Relaxed structures: Sc2NO

Films of Sc2NO with (001) faces were cut to different thicknesses. Each has the bulk's composition, and bare surfaces. The in-plane lattice was held at the bulk's, and all atoms relaxed.

Sc2NO (C2/c), relaxed in r2SCAN+D3(BJ):
{"group": "C2/c", "cell": {"a": 6.295, "b": 12.571, "c": 5.45, "beta": 125.14}, "sites": [["N", "4e", 0, 0.0629, 0.25], ["N", "4e", 0, 0.188, 0.75], ["O", "4e", 0, 0.3129, 0.25], ["O", "4e", 0, 0.4378, 0.75], ["Sc", "8f", 0.2378, 0.0625, 0.7402], ["Sc", "8f", 0.2448, 0.1876, 0.2397]]}

The (001) surface of Sc2NO (C2/c), 4.4 Å film, relaxed in r2SCAN:
16
Lattice="7.0582 -0.0008 0 -2.8301 5.6525 0 0 0 15.3112" pbc="T T F"
Sc 6.031 0.295 6.57
O 3.878 1.063 6.586
Sc 1.757 1.771 6.579
O -0.351 2.465 6.591
Sc 4.556 3.23 6.592
N 2.462 3.888 6.558
Sc 0.346 4.6 6.597
N -1.777 5.317 6.558
O 5.99 0.37 8.72
Sc 3.882 1.064 8.732
O 1.761 1.771 8.725
Sc -0.392 2.54 8.741
Sc 2.463 3.887 8.714
Sc -1.748 5.257 8.719
N 4.586 3.17 8.754
N 0.347 4.599 8.754

The (001) surface of Sc2NO (C2/c), 4.4 Å film, relaxed in PBEsol:
16
Lattice="7.0092 0 0 -2.8099 5.612 0 0 0 15.3112" pbc="T T F"
Sc 5.986 0.299 6.6
O 3.851 1.057 6.563
Sc 1.745 1.759 6.605
O -0.349 2.451 6.569
Sc 4.525 3.207 6.606
N 2.445 3.862 6.552
Sc 0.345 4.568 6.61
N -1.765 5.278 6.553
O 5.949 0.364 8.743
Sc 3.854 1.057 8.707
O 1.749 1.758 8.748
Sc -0.386 2.516 8.711
Sc 2.445 3.859 8.702
Sc -1.735 5.22 8.705
N 4.555 3.149 8.758
N 0.345 4.565 8.759

The (001) surface of Sc2NO (C2/c), 4.4 Å film, relaxed in r2SCAN+D3(BJ):
16
Lattice="7.0297 -0.0005 0 -2.8185 5.6293 0 0 0 15.3112" pbc="T T F"
Sc 6.005 0.296 6.566
O 3.863 1.059 6.585
Sc 1.75 1.764 6.574
O -0.35 2.455 6.59
Sc 4.539 3.215 6.589
N 2.452 3.872 6.556
Sc 0.344 4.581 6.594
N -1.77 5.295 6.557
O 5.966 0.368 8.721
Sc 3.866 1.059 8.737
O 1.753 1.764 8.726
Sc -0.389 2.527 8.746
Sc 2.453 3.872 8.717
Sc -1.742 5.237 8.723
N 4.567 3.158 8.755
N 0.346 4.58 8.755

The (001) surface of Sc2NO (C2/c), 6.7 Å film, relaxed in r2SCAN:
24
Lattice="7.0582 -0.0008 0 -2.8301 5.6525 0 0 0 17.5333" pbc="T T F"
O 3.876 1.064 6.54
O -0.346 2.458 6.55
N 2.46 3.889 6.503
N -1.78 5.325 6.508
Sc 6.031 0.29 6.594
Sc 1.759 1.773 6.603
Sc 4.552 3.232 6.614
Sc 0.348 4.603 6.619
Sc 2.465 3.893 8.746
Sc -1.753 5.256 8.746
O 6.008 0.366 8.767
Sc 3.88 1.068 8.787
O 1.747 1.767 8.767
Sc -0.387 2.527 8.787
N 4.571 3.181 8.767
N 0.354 4.604 8.767
Sc 5.961 0.429 10.939
Sc 1.759 1.773 10.931
Sc 4.601 3.135 10.919
Sc 0.349 4.6 10.914
N 3.873 1.067 11.03
N -0.347 2.464 11.025
O 2.46 3.893 10.993
O -1.784 5.33 10.984

The (001) surface of Sc2NO (C2/c), 6.7 Å film, relaxed in PBEsol:
24
Lattice="7.0092 0 0 -2.8099 5.612 0 0 0 17.5333" pbc="T T F"
O 3.848 1.058 6.533
O -0.346 2.446 6.541
N 2.444 3.864 6.516
N -1.768 5.285 6.521
Sc 5.984 0.296 6.625
Sc 1.747 1.762 6.633
Sc 4.522 3.208 6.634
Sc 0.345 4.57 6.638
Sc 2.447 3.865 8.749
Sc -1.741 5.223 8.749
O 5.965 0.363 8.767
Sc 3.852 1.06 8.784
O 1.736 1.755 8.767
Sc -0.38 2.506 8.784
N 4.54 3.159 8.767
N 0.351 4.571 8.767
Sc 5.923 0.418 10.908
Sc 1.748 1.76 10.9
Sc 4.569 3.115 10.899
Sc 0.347 4.566 10.895
N 3.848 1.059 11.018
N -0.347 2.447 11.012
O 2.443 3.864 11
O -1.768 5.286 10.992

The (001) surface of Sc2NO (C2/c), 6.7 Å film, relaxed in r2SCAN+D3(BJ):
24
Lattice="7.0297 -0.0005 0 -2.8185 5.6293 0 0 0 17.5333" pbc="T T F"
O 3.862 1.061 6.539
O -0.347 2.448 6.548
N 2.45 3.873 6.503
N -1.772 5.303 6.508
Sc 6.004 0.292 6.594
Sc 1.752 1.766 6.602
Sc 4.535 3.218 6.614
Sc 0.346 4.583 6.619
Sc 2.455 3.877 8.746
Sc -1.746 5.237 8.746
O 5.983 0.364 8.767
Sc 3.863 1.064 8.788
O 1.74 1.76 8.767
Sc -0.383 2.515 8.788
N 4.553 3.168 8.767
N 0.352 4.585 8.767
Sc 5.938 0.424 10.939
Sc 1.752 1.766 10.931
Sc 4.582 3.124 10.919
Sc 0.347 4.581 10.914
N 3.857 1.062 11.03
N -0.346 2.455 11.025
O 2.452 3.878 10.994
O -1.777 5.306 10.985

The (001) surface of Sc2NO (C2/c), 8.9 Å film, relaxed in r2SCAN:
32
Lattice="7.0582 -0.0008 0 -2.8301 5.6525 0 0 0 19.7553" pbc="T T F"
O 3.876 1.067 6.541
O -0.347 2.456 6.546
N 2.461 3.891 6.514
N -1.784 5.329 6.517
Sc 6.031 0.292 6.595
Sc 1.756 1.774 6.602
Sc 4.552 3.231 6.62
Sc 0.347 4.604 6.623
O 6.007 0.366 8.717
O 1.746 1.768 8.715
N 4.569 3.185 8.729
N 0.353 4.605 8.726
Sc 3.881 1.069 8.818
Sc -0.387 2.526 8.816
Sc 2.455 3.889 8.768
Sc -1.745 5.263 8.767
Sc 4.606 3.144 10.939
Sc 0.338 4.601 10.937
Sc 5.964 0.407 10.989
N 3.866 1.065 11.029
Sc 1.764 1.781 10.987
N -0.35 2.485 11.026
O 2.473 3.902 11.041
O -1.788 5.304 11.039
Sc 3.872 1.066 13.133
Sc -0.333 2.439 13.135
N 6.003 0.341 13.238
N 1.758 1.779 13.241
O 4.566 3.214 13.209
Sc 2.463 3.896 13.153
O 0.343 4.603 13.215
Sc -1.812 5.378 13.16

The (001) surface of Sc2NO (C2/c), 8.9 Å film, relaxed in PBEsol:
32
Lattice="7.0092 0 0 -2.8099 5.612 0 0 0 19.7553" pbc="T T F"
O 3.847 1.061 6.544
O -0.344 2.444 6.549
N 2.445 3.866 6.534
N -1.772 5.29 6.537
Sc 5.985 0.297 6.631
Sc 1.744 1.764 6.633
Sc 4.523 3.208 6.648
Sc 0.344 4.572 6.65
O 5.962 0.364 8.726
O 1.737 1.757 8.727
N 4.539 3.163 8.738
N 0.35 4.572 8.736
Sc 3.853 1.062 8.823
Sc -0.381 2.505 8.822
Sc 2.439 3.863 8.779
Sc -1.736 5.229 8.779
Sc 4.572 3.125 10.934
Sc 0.338 4.568 10.932
Sc 5.926 0.401 10.977
N 3.841 1.058 11.019
Sc 1.751 1.767 10.976
N -0.349 2.467 11.017
O 2.454 3.873 11.029
O -1.772 5.266 11.029
Sc 3.847 1.058 13.106
Sc -0.332 2.422 13.107
Sc 2.446 3.867 13.123
Sc -1.794 5.333 13.124
N 5.962 0.34 13.218
N 1.746 1.764 13.222
O 4.535 3.187 13.207
O 0.344 4.57 13.212

The (001) surface of Sc2NO (C2/c), 8.9 Å film, relaxed in r2SCAN+D3(BJ):
32
Lattice="7.0297 -0.0005 0 -2.8185 5.6293 0 0 0 19.7553" pbc="T T F"
O 3.861 1.063 6.541
O -0.347 2.447 6.546
N 2.451 3.875 6.516
N -1.776 5.307 6.52
Sc 6.004 0.294 6.597
Sc 1.75 1.768 6.602
Sc 4.536 3.217 6.623
Sc 0.345 4.585 6.626
O 5.982 0.365 8.718
O 1.74 1.761 8.717
N 4.551 3.172 8.731
N 0.352 4.586 8.728
Sc 3.865 1.065 8.821
Sc -0.384 2.513 8.819
Sc 2.446 3.874 8.771
Sc -1.739 5.244 8.77
Sc 4.586 3.134 10.936
Sc 0.337 4.582 10.935
Sc 5.941 0.403 10.986
N 3.851 1.061 11.027
Sc 1.756 1.773 10.984
N -0.349 2.475 11.025
O 2.462 3.886 11.039
O -1.78 5.282 11.037
Sc 3.857 1.062 13.13
Sc -0.334 2.43 13.132
N 5.978 0.34 13.236
N 1.751 1.772 13.239
O 4.549 3.2 13.209
Sc 2.452 3.879 13.153
O 0.341 4.584 13.214
Sc -1.802 5.353 13.158

The (001) surface of Sc2NO (C2/c), 11.1 Å film, relaxed in r2SCAN+D3(BJ):
40
Lattice="7.0297 -0.0005 0 -2.8185 5.6293 0 0 0 21.9774" pbc="T T F"
O 3.86 1.063 6.536
O -0.346 2.447 6.54
N 2.45 3.875 6.508
N -1.775 5.306 6.51
Sc 6.005 0.294 6.588
Sc 1.749 1.768 6.594
Sc 4.536 3.216 6.615
Sc 0.345 4.586 6.617
O 5.977 0.362 8.736
O 1.745 1.763 8.735
N 4.555 3.172 8.744
Sc 2.449 3.877 8.744
N 0.349 4.585 8.741
Sc -1.744 5.242 8.745
Sc 3.862 1.064 8.808
Sc -0.381 2.515 8.807
Sc 4.58 3.136 10.947
Sc 0.342 4.585 10.946
Sc 5.948 0.404 11.03
N 3.853 1.063 10.989
Sc 1.75 1.771 11.031
N -0.354 2.477 10.989
O 2.459 3.885 10.989
O -1.777 5.285 10.989
N 5.962 0.362 13.234
Sc 3.859 1.07 13.169
N 1.755 1.777 13.236
Sc -0.34 2.432 13.17
O 4.564 3.184 13.241
Sc 2.446 3.883 13.233
O 0.332 4.586 13.243
Sc -1.791 5.337 13.233
Sc 5.986 0.321 15.363
O 3.857 1.069 15.441
Sc 1.753 1.773 15.36
O -0.374 2.502 15.438
Sc 4.527 3.247 15.39
Sc 0.338 4.586 15.384
N 2.445 3.885 15.469
N -1.759 5.274 15.467
